Relaxed structures: PtPd6Au

In PtPd6Au, one Pt atom in 4 was replaced by Ni, Cu or Ir. All runs used one cell of 32 atoms, in which the atoms and the lattice relaxed.

PtPd6Au (P4/mmm), relaxed in r2SCAN+rVV10:
{"group": "P4/mmm", "cell": {"a": 3.931, "c": 7.792}, "sites": [["Au", "1d", 0.5, 0.5, 0.5], ["Pd", "1a", 0, 0, 0], ["Pd", "1b", 0, 0, 0.5], ["Pd", "4i", 0, 0.5, 0.2462], ["Pt", "1c", 0.5, 0.5, 0]]}

Ni substituting for Pt in PtPd6Au (P4/mmm), 1 in 4, spin-polarized, relaxed in r2SCAN:
{"group": "I4/mmm", "cell": {"a": 7.886, "c": 15.638}, "sites": [["Au", "4d", 0, 0.5, 0.25], ["Au", "4e", 0, 0, 0.25], ["Ni", "2b", 0, 0, 0.5], ["Pd", "8f", 0.25, 0.25, 0.25], ["Pd", "8h", 0.2486, 0.2486, 0.5], ["Pd", "16n", 0, 0.2462, 0.3792], ["Pd", "16n", 0, 0.2509, 0.1225], ["Pt", "2a", 0, 0, 0], ["Pt", "4c", 0, 0.5, 0]]}

Ni substituting for Pt in PtPd6Au (P4/mmm), 1 in 4, spin-polarized, relaxed in PBEsol:
{"group": "I4/mmm", "cell": {"a": 7.816, "c": 15.491}, "sites": [["Au", "4d", 0, 0.5, 0.25], ["Au", "4e", 0, 0, 0.2512], ["Ni", "2a", 0, 0, 0], ["Pd", "8f", 0.25, 0.25, 0.25], ["Pd", "8h", 0.2472, 0.2472, 0], ["Pd", "16n", 0, 0.2461, 0.122], ["Pd", "16n", 0, 0.2515, 0.3777], ["Pt", "2b", 0, 0, 0.5], ["Pt", "4c", 0, 0.5, 0]]}

Ni substituting for Pt in PtPd6Au (P4/mmm), 1 in 4, spin-polarized, relaxed in r2SCAN+rVV10:
{"group": "I4/mmm", "cell": {"a": 7.851, "c": 15.554}, "sites": [["Au", "4d", 0, 0.5, 0.25], ["Au", "4e", 0, 0, 0.2498], ["Ni", "2b", 0, 0, 0.5], ["Pd", "8f", 0.25, 0.25, 0.25], ["Pd", "8h", 0.2483, 0.2483, 0.5], ["Pd", "16n", 0, 0.2462, 0.379], ["Pd", "16n", 0, 0.2509, 0.1225], ["Pt", "2a", 0, 0, 0], ["Pt", "4c", 0, 0.5, 0]]}

Cu substituting for Pt in PtPd6Au (P4/mmm), 1 in 4, relaxed in r2SCAN:
{"group": "I4/mmm", "cell": {"a": 7.873, "c": 15.667}, "sites": [["Au", "4d", 0, 0.5, 0.25], ["Au", "4e", 0, 0, 0.2477], ["Cu", "2b", 0, 0, 0.5], ["Pd", "8f", 0.25, 0.25, 0.25], ["Pd", "8h", 0.2464, 0.2464, 0.5], ["Pd", "16n", 0, 0.2459, 0.3774], ["Pd", "16n", 0, 0.2521, 0.1216], ["Pt", "2a", 0, 0, 0], ["Pt", "4c", 0, 0.5, 0]]}

Cu substituting for Pt in PtPd6Au (P4/mmm), 1 in 4, relaxed in PBEsol:
{"group": "I4/mmm", "cell": {"a": 7.809, "c": 15.535}, "sites": [["Au", "4d", 0, 0.5, 0.25], ["Au", "4e", 0, 0, 0.2485], ["Cu", "2b", 0, 0, 0.5], ["Pd", "8f", 0.25, 0.25, 0.25], ["Pd", "8h", 0.2472, 0.2472, 0.5], ["Pd", "16n", 0, 0.2466, 0.3775], ["Pd", "16n", 0, 0.2516, 0.1222], ["Pt", "2a", 0, 0, 0], ["Pt", "4c", 0, 0.5, 0]]}

Cu substituting for Pt in PtPd6Au (P4/mmm), 1 in 4, relaxed in r2SCAN+rVV10:
{"group": "I4/mmm", "cell": {"a": 7.836, "c": 15.59}, "sites": [["Au", "4d", 0, 0.5, 0.25], ["Au", "4e", 0, 0, 0.2523], ["Cu", "2a", 0, 0, 0], ["Pd", "8f", 0.25, 0.25, 0.25], ["Pd", "8h", 0.2465, 0.2465, 0], ["Pd", "16n", 0, 0.2459, 0.1227], ["Pd", "16n", 0, 0.2521, 0.3782], ["Pt", "2b", 0, 0, 0.5], ["Pt", "4c", 0, 0.5, 0]]}

Ir substituting for Pt in PtPd6Au (P4/mmm), 1 in 4, relaxed in r2SCAN:
{"group": "I4/mmm", "cell": {"a": 7.898, "c": 15.624}, "sites": [["Au", "4d", 0, 0.5, 0.25], ["Au", "4e", 0, 0, 0.2484], ["Ir", "2b", 0, 0, 0.5], ["Pd", "8f", 0.25, 0.25, 0.25], ["Pd", "8h", 0.2476, 0.2476, 0.5], ["Pd", "16n", 0, 0.247, 0.3776], ["Pd", "16n", 0, 0.2511, 0.1221], ["Pt", "2a", 0, 0, 0], ["Pt", "4c", 0, 0.5, 0]]}

Ir substituting for Pt in PtPd6Au (P4/mmm), 1 in 4, relaxed in PBEsol:
{"group": "I4/mmm", "cell": {"a": 7.831, "c": 15.507}, "sites": [["Au", "4d", 0, 0.5, 0.25], ["Au", "4e", 0, 0, 0.2489], ["Ir", "2b", 0, 0, 0.5], ["Pd", "8f", 0.25, 0.25, 0.25], ["Pd", "8h", 0.2479, 0.2479, 0.5], ["Pd", "16n", 0, 0.2476, 0.3774], ["Pd", "16n", 0, 0.2507, 0.1225], ["Pt", "2a", 0, 0, 0], ["Pt", "4c", 0, 0.5, 0]]}

Ir substituting for Pt in PtPd6Au (P4/mmm), 1 in 4, relaxed in r2SCAN+rVV10:
{"group": "I4/mmm", "cell": {"a": 7.862, "c": 15.546}, "sites": [["Au", "4d", 0, 0.5, 0.25], ["Au", "4e", 0, 0, 0.2485], ["Ir", "2b", 0, 0, 0.5], ["Pd", "8f", 0.25, 0.25, 0.25], ["Pd", "8h", 0.2477, 0.2477, 0.5], ["Pd", "16n", 0, 0.2472, 0.3775], ["Pd", "16n", 0, 0.251, 0.1223], ["Pt", "2a", 0, 0, 0], ["Pt", "4c", 0, 0.5, 0]]}
